Relaxed structures: WCo3

The outermost plane of Co on both faces of a (100) film of WCo3 was replaced by Cu or Ir. The film has 16 atoms in its cell. They relaxed, at the in-plane lattice that an earlier step gave it.

A (100) film of WCo3, about 8 Å thick ({0001} on the underlying hexagonal axes), spin-polarized, relaxed in PBEsol:
16
Lattice="5.0536 0 0 0 4.4005 0 0 0 19.055" pbc="T T F"
Co 0 0.751 6.501
Co 1.223 2.933 6.522
Co 3.831 2.933 6.522
W 2.527 0.717 6.589
Co 1.258 1.464 8.519
Co 3.795 1.464 8.519
Co 2.527 3.619 8.485
W 0 3.689 8.496
Co 1.269 2.936 10.536
Co 3.785 2.936 10.536
W 2.527 0.712 10.559
Co 0 0.782 10.571
Co 1.304 1.468 12.533
Co 3.75 1.468 12.533
W 0 3.684 12.466
Co 2.527 3.649 12.554

A (100) film of WCo3, about 8 Å thick ({0001} on the underlying hexagonal axes), spin-polarized, relaxed in r2SCAN (doubtful):
16
Lattice="5.0536 0 0 0 4.4005 0 0 0 19.055" pbc="T T F"
Co 1.22 3.009 6.418
Co 3.833 3.009 6.418
Co 0 0.863 6.496
W 2.527 0.817 6.561
Co 2.527 3.624 8.442
Co 1.261 1.466 8.517
Co 3.792 1.466 8.517
W 0 3.7 8.479
Co 1.265 2.934 10.538
Co 3.788 2.934 10.538
W 2.527 0.7 10.576
Co 0 0.776 10.613
W 0 3.584 12.494
Co 1.306 1.392 12.637
Co 3.747 1.392 12.637
Co 2.527 3.537 12.559

A (100) film of WCo3, about 8 Å thick ({0001} on the underlying hexagonal axes), with Cu for the outermost Co, relaxed in PBEsol:
16
Lattice="5.0536 0 0 0 4.4005 0 0 0 19.053" pbc="T T F"
Cu 1.254 2.898 6.331
Cu 3.8 2.898 6.331
Cu 0 0.736 6.362
W 2.527 0.685 6.663
Co 1.251 1.49 8.498
Co 3.802 1.49 8.498
Co 2.527 3.651 8.531
W 0 3.708 8.552
Co 0 0.749 10.522
W 2.527 0.692 10.501
Co 1.276 2.911 10.555
Co 3.778 2.911 10.555
W 0 3.715 12.39
Cu 1.273 1.503 12.722
Cu 3.78 1.503 12.722
Cu 2.527 3.665 12.691

A (100) film of WCo3, about 8 Å thick ({0001} on the underlying hexagonal axes), with Cu for the outermost Co, relaxed in r2SCAN:
16
Lattice="5.0536 0 0 0 4.4005 0 0 0 19.053" pbc="T T F"
Cu 0 0.729 6.335
Cu 1.251 2.893 6.306
Cu 3.802 2.893 6.306
W 2.527 0.68 6.659
Co 1.251 1.492 8.488
Co 3.802 1.492 8.488
W 0 3.711 8.547
Co 2.527 3.657 8.529
Co 0 0.744 10.524
W 2.527 0.689 10.506
Co 1.275 2.908 10.565
Co 3.778 2.908 10.565
W 0 3.72 12.394
Cu 1.276 1.508 12.747
Cu 3.778 1.508 12.747
Cu 2.527 3.672 12.718

A (100) film of WCo3, about 8 Å thick ({0001} on the underlying hexagonal axes), with Ir for the outermost Co, spin-polarized, relaxed in PBEsol:
16
Lattice="5.0536 0 0 0 4.4005 0 0 0 19.053" pbc="T T F"
Ir 0 0.731 6.287
Ir 1.251 2.945 6.359
Ir 3.802 2.945 6.359
W 2.527 0.737 6.509
Co 1.258 1.465 8.53
Co 3.795 1.465 8.53
Co 2.527 3.608 8.469
W 0 3.697 8.529
W 2.527 0.704 10.524
Co 1.269 2.936 10.523
Co 3.785 2.936 10.523
Co 0 0.792 10.584
W 0 3.664 12.544
Ir 1.276 1.456 12.694
Ir 3.778 1.456 12.694
Ir 2.527 3.67 12.766

A (100) film of WCo3, about 8 Å thick ({0001} on the underlying hexagonal axes), with Ir for the outermost Co, spin-polarized, relaxed in r2SCAN (doubtful):
16
Lattice="5.0536 0 0 0 4.4005 0 0 0 19.053" pbc="T T F"
Ir 0 0.756 6.284
Ir 1.25 2.962 6.278
Ir 3.803 2.962 6.278
W 2.527 0.754 6.471
Co 2.527 3.628 8.449
Co 1.269 1.467 8.511
Co 3.785 1.467 8.511
W 0 3.7 8.481
Co 1.258 2.934 10.542
Co 3.796 2.934 10.542
W 2.527 0.7 10.572
Co 0 0.772 10.604
W 0 3.647 12.582
Ir 1.276 1.438 12.775
Ir 3.777 1.438 12.775
Ir 2.527 3.645 12.769
